Relaxed structures: Sr2NiTeO6

One point defect at a time was put into Sr2NiTeO6: Sr vacancy; H interstitial. The perfect cell has 30 atoms. Its lattice was held, and the atoms relaxed.

A neutral H interstitial in Sr2NiTeO6 (I4/m), 30-atom cell, spin-polarized, relaxed in PBE (VASP):
31
Lattice="-5.5947 0 0 0 -5.5947 0 2.7974 2.7974 12.2811" pbc="T T T"
O -1.73 -4.418 0.018
O -2.894 -2.804 1.946
Sr -0.031 -2.83 1.897
Sr -2.803 -0.045 1.955
O -0.048 -0.01 2.104
O -3.858 -4.647 4.091
O -1.127 -3.913 4.072
Ni -3.047 -2.878 4.094
H -1.155 -2.048 4.096
O 0.897 -1.732 4.113
O -1.76 -1.258 4.098
Te 0.03 0.063 4.093
O -0.073 0.032 6.083
O -2.854 -2.862 6.242
Sr -2.787 -0.026 6.233
Sr -0.028 -2.829 6.293
Te -2.853 -2.813 8.209
O -1.249 -1.688 8.183
O 1.627 -1.204 8.154
Ni -0.046 -0.01 8.194
O -1.729 1.18 8.233
O 1.137 1.664 8.245
O -2.862 -2.768 10.156
Sr -0.061 -2.8 10.246
Sr -2.867 -0.013 10.222
O -0.019 -0.037 10.312
O -1.661 -1.136 12.231
O -1.169 1.593 12.248
Te -0.056 -0.019 12.259
O 1.549 1.106 12.279
Ni 2.752 2.783 12.274
